Orthorhombic HfZrTi2Se8 from first principles

HfZrTi2Se8 was built from HfZrTi2O8 (Amm2; itself made from ZrO2 by substitution) by replacing O by Se.

We optimised the atoms and lattice with plane-wave PBE in our DFT code, keeping the symmetry. We then ran r2SCAN (VASP) on the result.

Computing times, on virtual CPUs of a shared Intel Xeon (Granite Rapids) server
Method | k-points | One run
PBE (our DFT code) | 8×5×5 | 3.8 min on 2 CPUs
r2SCAN (VASP) | 8×5×5 | not given
One run is the wall time to compute the 12-atom cell from scratch, at fixed geometry with those k-points, plus any analysis of its bands, orbitals and charges, which differs between methods.

The density of states is a broadened average over interpolated bands, and can be 20% or more from the value at the Fermi level itself. The orbitals' densities at the program's own Fermi level add up to more than the PBE density of states. Two such values in three are over 10% too low, and some by half.

The crystal is orthorhombic, Amm2 (No. 38), with a = 4.605 Å, b = 8.996 Å, c = 13.255 Å. Its sites are Se 2a (0, 0, 0.1041), 2a (0, 0, 0.8462), 4e (1/2, 0.248, 0.3955), 4e (1/2, 0.253, 0.1542), 2a (0, 0, 0.6029), 2a (0, 0, 0.3456); Ti 4d (0, 0.250, 0.2490); Zr 2b (1/2, 0, 0.0012); Hf 2b (1/2, 0, 0.5028).

Property | PBE | r2SCAN
Band gap (eV) | 0.00 | 0.18
Formation energy (eV/atom) | −0.891 | n/a
Volume per atom (Å³) | 22.88 | n/a
Density of states within 0.4 eV of E_F (states/eV per atom) | 0.32 | n/a

It has no band gap in PBE, and the states at the Fermi level are mainly Se p and Ti d. The machine-learned potential MACE-MPA-0 has no result, as it relaxes the crystal to another structure.